Crystal record: FeMg2TaO6 (Fm-3m)

This crystal was modelled from ScPb2TaO6 (Fm-3m) by replacing Sc by Fe, then replacing Pb by Mg.

Method
Structure relaxed by PBEsol in the program GPAW. Relaxed separately: the machine-learned potential MACE-MPA-0.

Computing times, on virtual CPUs of a shared server
Method | k-points | One run
PBEsol (GPAW) | 7×7×7 | 94 s on 8 CPUs
MACE-MPA-0 | n/a | under 1 s on 1 CPU
One run is the wall time to compute the 10-atom cell from scratch, at fixed geometry with those k-points, plus any analysis of its bands, orbitals and charges, which differs between methods.

A machine-learned potential finds that this structure, once disturbed, distorts and gains at least 422 meV per atom. The density of states is a broadened average over interpolated bands, and can be 20% or more from the value at the Fermi level itself. PBEsol often misses the gap of magnetic compounds like this one. The spins were started parallel, and another order may lie lower.

Properties
Property | PBEsol | MACE-MPA-0
Formation energy (eV/atom) | −2.004 | n/a
Spin moment per atom (μB) | 0.10 | n/a
Volume per atom (Å³) | 10.87 | 11.96
Density of states at E_F (states/eV per atom) | 0.33 | n/a

It has no band gap in PBEsol, and the states at the Fermi level are mainly Fe d.

Stability
At 0 K, MACE-MPA-0 finds it unstable, with imaginary vibration at the zone centre (down to 306i cm⁻¹).

Structure
The crystal is cubic (Fm-3m). Its primitive cell in fractional coordinates:
a, b, c = 5.357, 5.357, 5.357 Å; α, β, γ = 60°, 60°, 60°
O 0.243 0.243 0.757
O 0.757 0.757 0.243
O 0.757 0.243 0.757
O 0.243 0.757 0.243
O 0.243 0.757 0.757
O 0.757 0.243 0.243
Fe 0 0 0
Ta 0.5 0.5 0.5
Mg 0.25 0.25 0.25
Mg 0.75 0.75 0.75